Relaxed structures: Ga6AlSb7

In Ga6AlSb7, one Ga atom in 12 (site 2 of 3) was replaced by Zn, Ge or In. All runs used one cell of 28 atoms, in which the atoms and the lattice relaxed.

Ga6AlSb7 (Imm2), relaxed in PBEsol:
{"group": "Imm2", "cell": {"a": 4.332, "b": 30.251, "c": 6.111}, "sites": [["Al", "2a", 0, 0, 0.0011], ["Ga", "4d", 0, 0.1432, 0.0002], ["Ga", "4d", 0, 0.2858, 0.0003], ["Ga", "4d", 0, 0.4282, 0.0006], ["Sb", "2b", 0, 0.5, 0.7526], ["Sb", "4d", 0, 0.0719, 0.7492], ["Sb", "4d", 0, 0.2144, 0.7491], ["Sb", "4d", 0, 0.357, 0.7487]]}

Ga6AlSb7 (Imm2), relaxed in r2SCAN+D3(BJ)-ATM:
{"group": "Imm2", "cell": {"a": 4.328, "b": 30.242, "c": 6.108}, "sites": [["Al", "2b", 0, 0.5, 0.0012], ["Ga", "4d", 0, 0.0718, 0.0005], ["Ga", "4d", 0, 0.2142, 0.0001], ["Ga", "4d", 0, 0.3568, 0], ["Sb", "2a", 0, 0, 0.7525], ["Sb", "4d", 0, 0.143, 0.7489], ["Sb", "4d", 0, 0.2856, 0.7492], ["Sb", "4d", 0, 0.4281, 0.7495]]}

Ga6AlSb7 (Imm2), relaxed in HSE06:
{"group": "Imm2", "cell": {"a": 4.345, "b": 30.41, "c": 6.144}, "sites": [["Al", "2a", 0, 0, 0.0007], ["Ga", "4d", 0, 0.1431, 0.9997], ["Ga", "4d", 0, 0.2857, 0.9999], ["Ga", "4d", 0, 0.4283, 0.0001], ["Sb", "2b", 0, 0.5, 0.7518], ["Sb", "4d", 0, 0.0717, 0.7498], ["Sb", "4d", 0, 0.2144, 0.7497], ["Sb", "4d", 0, 0.357, 0.7494]]}

Zn substituting for Ga (site 2 of 3) in Ga6AlSb7 (Imm2), 1 in 12, relaxed in r2SCAN:
28
Lattice="-4.3456 -0.0003 -6.13 -4.3175 -0.0001 6.11 2.1734 15.2111 3.0653" pbc="T T T"
Sb -4.345 0.013 -4.619
Al -6.509 0.005 -3.054
Al -2.177 0.02 -3.066
Ga -2.176 8.672 -3.055
Ga -2.176 13.031 -3.048
Sb -6.495 2.209 -1.583
Sb -2.167 2.207 -1.534
Sb -2.166 6.502 -1.531
Sb -2.166 10.852 -1.531
Ga -4.366 2.209 -0.021
Ga -4.364 6.495 -0.014
Ga -4.334 10.84 0.015
Ga -0.003 10.852 0.022
Sb -4.319 0.021 1.504
Sb -4.293 4.35 1.525
Sb -0.02 4.35 1.536
Sb -4.316 8.668 1.525
Sb 0.001 8.675 1.533
Sb -4.322 13.015 1.526
Sb 0.006 13.034 1.533
Ga -6.491 4.355 2.996
Zn -2.166 4.353 3.052
Ga -2.163 8.685 3.092
Ga -2.161 13.044 3.074
Sb -2.148 6.496 4.551
Sb -2.149 10.872 4.592
Ga -4.294 2.206 6.1
Ga -4.294 6.499 6.105

Zn substituting for Ga (site 2 of 3) in Ga6AlSb7 (Imm2), 1 in 12, relaxed in PBEsol:
28
Lattice="-4.3314 -0.0002 -6.1052 -4.3006 -0.0002 6.0834 2.1662 15.1524 3.0526" pbc="T T T"
Sb -4.331 0.015 -4.602
Al -2.17 0.022 -3.052
Al -6.487 0.006 -3.04
Ga -2.169 8.636 -3.044
Ga -2.169 12.981 -3.036
Sb -6.472 2.21 -1.58
Sb -2.159 2.204 -1.524
Sb -2.158 6.475 -1.524
Sb -2.159 10.809 -1.526
Ga -4.352 2.202 -0.022
Ga -4.35 6.468 -0.016
Ga -4.319 10.796 0.012
Ga -0.004 10.809 0.021
Sb -4.302 0.023 1.494
Sb -4.271 4.333 1.522
Sb -0.026 4.334 1.535
Sb -4.299 8.632 1.517
Sb 0 8.64 1.526
Sb -4.306 12.962 1.519
Sb 0.007 12.982 1.526
Ga -6.468 4.339 2.979
Zn -2.158 4.337 3.037
Ga -2.154 8.652 3.078
Ga -2.153 12.994 3.06
Sb -2.139 6.465 4.527
Sb -2.141 10.83 4.573
Ga -4.276 2.199 6.073
Ga -4.276 6.472 6.078

Zn substituting for Ga (site 2 of 3) in Ga6AlSb7 (Imm2), 1 in 12, relaxed in r2SCAN+D3(BJ)-ATM:
28
Lattice="-4.323 0.0004 -6.0995 -4.3034 -0.0006 6.0856 2.1619 15.1477 3.0484" pbc="T T T"
Sb -4.325 0.014 -4.596
Al -2.165 0.021 -3.05
Al -6.478 0.005 -3.035
Ga -2.164 8.636 -3.041
Ga -2.164 12.977 -3.034
Sb -6.468 2.202 -1.572
Sb -2.157 2.2 -1.525
Sb -2.157 6.475 -1.523
Sb -2.157 10.807 -1.524
Ga -4.345 2.2 -0.017
Ga -4.344 6.468 -0.012
Ga -4.315 10.794 0.016
Ga -0.003 10.807 0.021
Sb -4.302 0.021 1.499
Sb -4.277 4.332 1.522
Sb -0.023 4.333 1.53
Sb -4.3 8.631 1.52
Sb -0.002 8.639 1.525
Sb -4.307 12.96 1.52
Sb 0.004 12.979 1.524
Ga -6.466 4.337 2.987
Zn -2.157 4.334 3.039
Ga -2.154 8.649 3.078
Ga -2.153 12.989 3.06
Sb -2.145 6.468 4.53
Sb -2.145 10.827 4.572
Ga -4.278 2.196 6.075
Ga -4.279 6.47 6.08

Zn substituting for Ga (site 2 of 3) in Ga6AlSb7 (Imm2), 1 in 12, relaxed in HSE06:
28
Lattice="-4.341 0 -6.1317 -4.3403 -0.0014 6.1312 2.1728 15.2129 3.0641" pbc="T T T"
Sb -4.347 0.011 -4.608
Al -2.171 0.019 -3.066
Ga -2.17 8.674 -3.06
Ga -2.169 13.035 -3.052
Al -6.511 0 -3.046
Sb -6.511 2.195 -1.564
Sb -2.171 2.204 -1.531
Sb -2.17 6.502 -1.53
Sb -2.17 10.854 -1.529
Ga -4.369 2.201 -0.012
Ga -4.368 6.499 -0.009
Ga -4.339 10.844 0.018
Ga 0.001 10.858 0.017
Sb -4.334 0.018 1.526
Sb -4.316 4.349 1.533
Sb -0.023 4.35 1.532
Sb -4.331 8.671 1.538
Sb -0.005 8.68 1.536
Sb -4.338 13.018 1.54
Sb 0.001 13.039 1.536
Ga -6.51 4.351 3.013
Zn -2.169 4.349 3.061
Ga -2.168 8.69 3.095
Ga -2.168 13.048 3.08
Sb -2.168 6.506 4.568
Sb -2.167 10.875 4.606
Ga -4.312 2.197 6.12
Ga -4.312 6.501 6.123

Ge substituting for Ga (site 2 of 3) in Ga6AlSb7 (Imm2), 1 in 12, relaxed in r2SCAN:
28
Lattice="-4.3693 0.0004 -6.1558 -4.3611 -0.0003 6.1499 2.1845 15.2456 3.077" pbc="T T T"
Ga -2.185 8.725 -3.076
Ga -2.185 4.365 -3.028
Sb -2.176 15.234 -1.553
Sb -6.546 2.158 -1.528
Sb -2.183 2.179 -1.526
Sb -2.183 6.55 -1.527
Sb -2.182 10.888 -1.532
Ga -4.359 2.176 0.005
Ga -0.006 2.174 0.005
Ga -4.36 6.548 0.005
Ga -0.006 6.546 0.006
Ga -4.37 10.888 -0.012
Sb -4.429 4.362 1.525
Sb 0.065 4.359 1.531
Sb -4.373 8.72 1.535
Sb 0.011 8.718 1.54
Sb -4.364 13.059 1.533
Sb 0.003 13.054 1.543
Ga -2.183 8.726 3.05
Ge -2.185 4.364 3.053
Ga -6.544 13.051 3.062
Ga -2.184 13.051 3.064
Sb -2.177 6.569 4.63
Sb -2.179 10.883 4.611
Sb -2.186 15.235 4.599
Ga -4.358 10.886 6.143
Al -4.361 15.235 6.147
Al 0.002 15.228 6.126

Ge substituting for Ga (site 2 of 3) in Ga6AlSb7 (Imm2), 1 in 12, relaxed in PBEsol:
28
Lattice="-4.3502 0.0005 -6.1315 -4.3497 -0.0005 6.1312 2.175 15.1864 3.0645" pbc="T T T"
Ga -2.174 4.349 -3.014
Sb -6.524 2.156 -1.512
Sb -2.174 2.169 -1.522
Sb -2.174 6.53 -1.525
Sb -2.174 10.848 -1.524
Sb -2.167 15.173 -1.548
Ga -4.338 2.166 0.008
Ga -0.01 2.165 0.006
Ga -4.338 6.524 0.008
Ga -0.01 6.52 0.007
Ga -4.354 10.85 -0.012
Sb -4.409 4.345 1.525
Sb 0.057 4.342 1.527
Sb -4.36 8.689 1.531
Sb 0.01 8.684 1.534
Sb -4.351 13.011 1.531
Sb 0.001 12.999 1.538
Ga -2.177 8.687 3.037
Ge -2.178 4.349 3.05
Ga -6.524 8.695 3.064
Ga -6.523 12.999 3.053
Ga -2.178 12.994 3.052
Sb -2.174 6.542 4.621
Sb -2.176 10.835 4.596
Sb -2.183 15.172 4.58
Ga -4.346 10.842 6.121
Al -4.349 15.172 6.127
Al -0.001 15.174 6.103

Ge substituting for Ga (site 2 of 3) in Ga6AlSb7 (Imm2), 1 in 12, relaxed in r2SCAN+D3(BJ)-ATM:
28
Lattice="-4.3501 0.0004 -6.1273 -4.3437 -0.0003 6.1227 2.1749 15.1814 3.0627" pbc="T T T"
Ga -2.175 8.688 -3.061
Ga -2.176 4.347 -3.011
Sb -6.519 2.149 -1.522
Sb -2.173 2.17 -1.517
Sb -2.173 6.523 -1.518
Sb -2.173 10.842 -1.523
Sb -2.166 15.17 -1.546
Ga -4.342 2.168 0.005
Ga -0.004 2.166 0.005
Ga -4.343 6.52 0.005
Ga -0.005 6.518 0.007
Ga -4.352 10.842 -0.011
Al 0 15.172 -0.002
Sb -4.415 4.344 1.519
Sb 0.068 4.341 1.523
Sb -4.356 8.682 1.529
Sb 0.011 8.681 1.533
Sb -4.346 13.003 1.526
Sb 0.002 12.999 1.537
Ge -2.176 4.346 3.037
Ga -2.174 8.69 3.036
Ga -6.516 12.995 3.049
Ga -2.176 12.995 3.05
Sb -2.169 6.542 4.608
Sb -2.171 10.837 4.59
Sb -2.179 15.171 4.577
Ga -4.34 10.84 6.116
Al 0.002 15.163 6.097

Ge substituting for Ga (site 2 of 3) in Ga6AlSb7 (Imm2), 1 in 12, relaxed in HSE06:
28
Lattice="-4.3646 0.0001 -6.1597 -4.365 -0.0002 6.16 2.1824 15.2519 3.0795" pbc="T T T"
Ga -2.181 8.726 -3.076
Ga -2.182 4.364 -3.027
Sb -6.546 2.159 -1.532
Sb -2.183 2.177 -1.526
Sb -2.183 6.55 -1.526
Sb -2.182 10.893 -1.533
Sb -2.175 15.24 -1.548
Ga -4.361 2.176 0.007
Ga -0.002 2.172 0.007
Ga -4.362 6.549 0.008
Ga -0.002 6.548 0.007
Ga -4.37 10.893 -0.006
Al 0.001 15.244 0.001
Sb -4.432 4.362 1.529
Sb 0.066 4.36 1.53
Sb -4.374 8.722 1.539
Sb 0.009 8.723 1.541
Sb -4.365 13.063 1.537
Sb 0.001 13.063 1.543
Ge -2.183 4.361 3.051
Ga -2.183 8.732 3.06
Ga -6.544 13.059 3.073
Ga -2.186 13.063 3.072
Sb -2.182 6.564 4.627
Sb -2.184 10.895 4.617
Sb -2.19 15.245 4.609
Al -0.001 15.234 6.138
Ga -4.361 10.894 6.154

In substituting for Ga (site 2 of 3) in Ga6AlSb7 (Imm2), 1 in 12, relaxed in r2SCAN:
28
Lattice="-4.3671 -0.0003 -6.1634 -4.3673 0.0003 6.1636 2.1836 15.2604 3.0824" pbc="T T T"
Ga -2.184 8.725 -3.08
Ga -2.185 13.056 -3.08
Sb -6.55 2.056 -1.5
Sb -2.184 2.191 -1.544
Sb -2.184 6.545 -1.543
Sb -2.185 10.891 -1.526
Sb -2.189 15.237 -1.542
Ga -4.367 2.156 -0.008
Ga -4.366 6.575 -0.004
Ga -4.366 10.875 0.007
Ga -0.002 10.903 0.005
Al -4.367 15.187 -0.005
Sb -4.454 4.363 1.462
Sb 0.087 4.363 1.46
Sb -4.36 8.722 1.562
Sb -0.007 8.739 1.559
Sb -4.365 13.028 1.561
Sb -0.002 13.073 1.553
Ga -6.551 4.369 3.072
In -2.183 4.37 3.081
Ga -2.183 8.797 3.085
Ga -2.182 13.085 3.085
Sb -2.182 10.938 4.647
Sb -2.178 15.254 4.625
Sb -2.183 6.68 4.667
Ga -4.367 2.148 6.156
Ga -4.368 6.583 6.159
Al -4.368 15.257 6.159

In substituting for Ga (site 2 of 3) in Ga6AlSb7 (Imm2), 1 in 12, relaxed in PBEsol:
28
Lattice="-4.353 -0.0002 -6.1392 -4.3532 0.0001 6.1394 2.1766 15.1974 3.07" pbc="T T T"
Ga -2.177 8.689 -3.069
Ga -2.178 13.002 -3.069
Sb -6.529 2.049 -1.493
Sb -2.177 2.185 -1.536
Sb -2.177 6.519 -1.537
Sb -2.178 10.847 -1.519
Sb -2.181 15.174 -1.538
Ga -4.352 2.148 -0.008
Ga -4.351 6.546 -0.006
Ga -4.352 10.827 0.005
Ga -0.002 10.857 0.004
Al -4.352 15.122 -0.006
Sb -4.44 4.345 1.458
Sb 0.086 4.345 1.456
Sb -0.002 13.017 1.548
Sb -4.347 8.685 1.557
Sb -0.006 8.703 1.553
Sb -4.351 12.97 1.557
Ga -6.53 4.352 3.061
In -2.176 4.352 3.069
Ga -2.176 8.763 3.07
Ga -2.175 13.032 3.072
Sb -2.176 6.653 4.649
Sb -2.175 10.894 4.63
Sb -2.172 15.193 4.606
Ga -4.354 2.14 6.131
Ga -4.355 6.555 6.134
Al -4.354 15.194 6.136

In substituting for Ga (site 2 of 3) in Ga6AlSb7 (Imm2), 1 in 12, relaxed in r2SCAN+D3(BJ)-ATM:
28
Lattice="-4.3486 -0.0003 -6.1369 -4.3489 0.0003 6.1371 2.1743 15.1956 3.0691" pbc="T T T"
Ga -2.175 8.687 -3.066
Ga -2.176 13 -3.067
Sb -6.522 2.046 -1.494
Sb -2.175 2.182 -1.537
Sb -2.175 6.518 -1.536
Sb -2.176 10.845 -1.519
Sb -2.179 15.171 -1.536
Ga -4.348 2.147 -0.008
Ga -4.347 6.546 -0.004
Ga -4.347 10.827 0.007
Ga -0.002 10.856 0.005
Al -4.348 15.12 -0.006
Sb -4.436 4.345 1.456
Sb 0.087 4.345 1.453
Sb -0.002 13.017 1.546
Sb -4.342 8.684 1.556
Sb -0.007 8.702 1.552
Sb -4.347 12.971 1.555
Ga -6.524 4.351 3.06
In -2.174 4.351 3.069
Ga -2.174 8.761 3.071
Ga -2.173 13.031 3.072
Sb -2.174 6.654 4.648
Sb -2.173 10.893 4.627
Sb -2.169 15.19 4.605
Ga -4.35 2.139 6.129
Ga -4.351 6.555 6.133
Al -4.35 15.192 6.133

In substituting for Ga (site 2 of 3) in Ga6AlSb7 (Imm2), 1 in 12, relaxed in HSE06:
28
Lattice="-4.3654 -0.0002 -6.1719 -4.3652 0.0002 6.1718 2.1827 15.277 3.0865" pbc="T T T"
Ga -2.183 8.734 -3.083
Ga -2.184 13.074 -3.082
Sb -6.547 2.06 -1.506
Sb -2.183 2.189 -1.547
Sb -2.183 6.552 -1.547
Sb -2.184 10.905 -1.532
Sb -2.187 15.254 -1.542
Ga -4.365 2.157 -0.006
Ga -4.365 6.581 -0.003
Ga -4.364 10.89 0.008
Ga -0.001 10.917 0.006
Al -4.365 15.207 -0.003
Al -0.001 15.273 -0.001
Sb -4.449 4.367 1.465
Sb 0.084 4.367 1.463
Sb -4.359 8.733 1.561
Sb -0.006 8.749 1.557
Sb -4.364 13.048 1.56
Sb -0.002 13.091 1.552
Ga -6.549 4.372 3.079
In -2.183 4.371 3.086
Ga -2.182 8.802 3.089
Ga -2.182 13.102 3.091
Sb -2.181 10.948 4.648
Sb -2.177 15.271 4.634
Sb -2.182 6.68 4.669
Ga -4.365 2.15 6.166
Ga -4.366 6.588 6.169
